Relaxed structures: CuO

In CuO, a fraction x of the O atoms was replaced by S. Every composition used one cell of 8 atoms with 4 of these sites, and the atoms and the lattice relaxed.

CuO (P42/mmc), relaxed in MS1 (VASP):
{"group": "P4_2/mmc", "cell": {"a": 2.917, "c": 5.141}, "sites": [["Cu", "2d", 0, 0.5, 0.5], ["O", "2e", 0, 0, 0.25]]}

Cu4SO3 (I-42m), relaxed in PBEsol (our DFT code):
{"group": "I-42m", "cell": {"a": 4.263, "c": 10.709}, "sites": [["Cu", "8i", 0.233, 0.233, 0.1331], ["O", "2a", 0, 0, 0], ["O", "4e", 0, 0, 0.2529], ["S", "2b", 0, 0, 0.5]]}

Cu4SO3 (I-42m), relaxed in r2SCAN+D4 (our DFT code):
{"group": "I-42m", "cell": {"a": 4.252, "c": 10.776}, "sites": [["Cu", "8i", 0.2329, 0.2329, 0.1331], ["O", "2a", 0, 0, 0], ["O", "4e", 0, 0, 0.2524], ["S", "2b", 0, 0, 0.5]]}

Cu4SO3 (I-42m), relaxed in HSE06 (our DFT code):
{"group": "I-42m", "cell": {"a": 4.312, "c": 10.738}, "sites": [["Cu", "8i", 0.2313, 0.2313, 0.3667], ["O", "2b", 0, 0, 0.5], ["O", "4e", 0, 0, 0.2457], ["S", "2a", 0, 0, 0]]}

Cu2SO (Fmmm), unstable to distortion according to a learned potential, relaxed in PBEsol (our DFT code):
{"group": "Fmmm", "cell": {"a": 6.207, "b": 6.47, "c": 11.079}, "sites": [["Cu", "8c", 0, 0.25, 0.25], ["Cu", "8g", 0.2194, 0, 0.5], ["O", "8i", 0, 0, 0.3756], ["S", "8i", 0, 0, 0.122]]}

Cu2SO (Fmmm), unstable to distortion according to a learned potential, relaxed in LDA (VASP):
{"group": "Fmmm", "cell": {"a": 6.148, "b": 6.366, "c": 11.004}, "sites": [["Cu", "8c", 0, 0.25, 0.25], ["Cu", "8g", 0.2177, 0, 0.5], ["O", "8i", 0, 0, 0.3736], ["S", "8i", 0, 0, 0.1209]]}

Cu2SO (Fmmm), unstable to distortion according to a learned potential, relaxed in MS1 (VASP):
{"group": "Fmmm", "cell": {"a": 6.242, "b": 6.598, "c": 11.205}, "sites": [["Cu", "8c", 0, 0.25, 0.25], ["Cu", "8g", 0.2202, 0, 0.5], ["O", "8i", 0, 0, 0.3785], ["S", "8i", 0, 0, 0.1235]]}

Cu2SO (Fmmm), unstable to distortion according to a learned potential, relaxed in r2SCAN+D4 (our DFT code):
{"group": "Fmmm", "cell": {"a": 6.178, "b": 6.47, "c": 11.189}, "sites": [["Cu", "8c", 0, 0.25, 0.25], ["Cu", "8g", 0.2198, 0, 0.5], ["O", "8i", 0, 0, 0.3778], ["S", "8i", 0, 0, 0.1229]]}

Cu2SO (Fmmm), unstable to distortion according to a learned potential, relaxed in HSE06 (our DFT code) (doubtful: it relaxed to a cell whose proportions differ from the given one's by over 8%):
{"group": "Fmmm", "cell": {"a": 6.026, "b": 6.971, "c": 11.304}, "sites": [["Cu", "8c", 0, 0.25, 0.25], ["Cu", "8g", 0.2255, 0, 0.5], ["O", "8i", 0, 0, 0.3911], ["S", "8i", 0, 0, 0.1287]]}

Cu4S3O (I-42m), relaxed in PBEsol (our DFT code):
{"group": "I-42m", "cell": {"a": 4.612, "c": 11.578}, "sites": [["Cu", "8i", 0.2286, 0.2286, 0.8844], ["O", "2a", 0, 0, 0], ["S", "2b", 0, 0, 0.5], ["S", "4e", 0, 0, 0.2592]]}

Cu4S3O (I-42m), relaxed in r2SCAN+D4 (our DFT code):
{"group": "I-42m", "cell": {"a": 4.61, "c": 11.691}, "sites": [["Cu", "8i", 0.2283, 0.2283, 0.6155], ["O", "2b", 0, 0, 0.5], ["S", "2a", 0, 0, 0], ["S", "4e", 0, 0, 0.2418]]}

Cu4S3O (I-42m), relaxed in HSE06 (our DFT code):
{"group": "I-42m", "cell": {"a": 4.716, "c": 11.528}, "sites": [["Cu", "8i", 0.2253, 0.2253, 0.6151], ["O", "2b", 0, 0, 0.5], ["S", "2a", 0, 0, 0], ["S", "4e", 0, 0, 0.2363]]}

CuS (P42/mmc), relaxed in LDA (VASP):
{"group": "P4_2/mmc", "cell": {"a": 3.396, "c": 5.891}, "sites": [["Cu", "2d", 0, 0.5, 0.5], ["S", "2e", 0, 0, 0.25]]}

CuS (P42/mmc), relaxed in MS1 (VASP):
{"group": "P4_2/mmc", "cell": {"a": 3.463, "c": 6.008}, "sites": [["Cu", "2d", 0, 0.5, 0.5], ["S", "2e", 0, 0, 0.25]]}

CuS (P42/mmc), relaxed in HSE06 (our DFT code):
{"group": "P4_2/mmc", "cell": {"a": 3.506, "c": 5.934}, "sites": [["Cu", "2d", 0, 0.5, 0.5], ["S", "2e", 0, 0, 0.25]]}
